Relaxed structures: LiSnO3

In LiSnO3, every O atom was replaced by H, C or S. Each began in the structure of LiSnO3, and the atoms and the lattice relaxed within its symmetry.

LiSnO3 (P4mm), relaxed in r2SCAN (GPAW):
{"group": "P4mm", "cell": {"a": 4.036, "c": 4.037}, "sites": [["Li", "1b", 0.5, 0.5, 0.8171], ["O", "1a", 0, 0, 0.1255], ["O", "2c", 0, 0.5, 0.6685], ["Sn", "1a", 0, 0, 0.6178]]}

LiSnO3 (P4mm), relaxed in PBE (CP2K):
{"group": "P4mm", "cell": {"a": 4.096, "c": 4.16}, "sites": [["Li", "1b", 0.5, 0.5, 0.8329], ["O", "1a", 0, 0, 0.114], ["O", "2c", 0, 0.5, 0.6763], ["Sn", "1a", 0, 0, 0.598]]}

LiSnH3 (P4mm), unstable to distortion according to a learned potential, relaxed in PBE (CP2K) (doubtful: it relaxed to a cell whose proportions differ from the given one's by over 8%):
{"group": "P4mm", "cell": {"a": 4.268, "c": 5.979}, "sites": [["H", "1a", 0, 0, 0.4026], ["H", "2c", 0, 0.5, 0.6334], ["Li", "1b", 0.5, 0.5, 0.5195], ["Sn", "1a", 0, 0, 0.7086]]}

LiSnS3 (P4mm), unstable to distortion according to a learned potential, relaxed in r2SCAN (GPAW):
{"group": "P4mm", "cell": {"a": 4.386, "c": 6.421}, "sites": [["Li", "1b", 0.5, 0.5, 0.9476], ["S", "1a", 0, 0, 0.1202], ["S", "2c", 0, 0.5, 0.6765], ["Sn", "1a", 0, 0, 0.4767]]}

LiSnS3 (P4mm), unstable to distortion according to a learned potential, relaxed in PBE (CP2K):
{"group": "P4mm", "cell": {"a": 4.438, "c": 6.482}, "sites": [["Li", "1b", 0.5, 0.5, 0.9416], ["S", "1a", 0, 0, 0.1164], ["S", "2c", 0, 0.5, 0.6826], ["Sn", "1a", 0, 0, 0.4742]]}

LiSnC3 (P4mm), held on the lattice of LiSnO3, relaxed in PBEsol (VASP):
{"group": "P4mm", "cell": {"a": 4.046, "c": 4.061}, "sites": [["C", "1a", 0, 0, 0.9454], ["C", "2c", 0, 0.5, 0.772], ["Li", "1b", 0.5, 0.5, 0.965], ["Sn", "1a", 0, 0, 0.4432]]}

LiSnC3 (P4mm), held on the lattice of LiSnO3, relaxed in PBE (CP2K):
{"group": "P4mm", "cell": {"a": 4.095, "c": 4.161}, "sites": [["C", "1a", 0, 0, 0.9507], ["C", "2c", 0, 0.5, 0.7787], ["Li", "1b", 0.5, 0.5, 0.943], ["Sn", "1a", 0, 0, 0.4463]]}
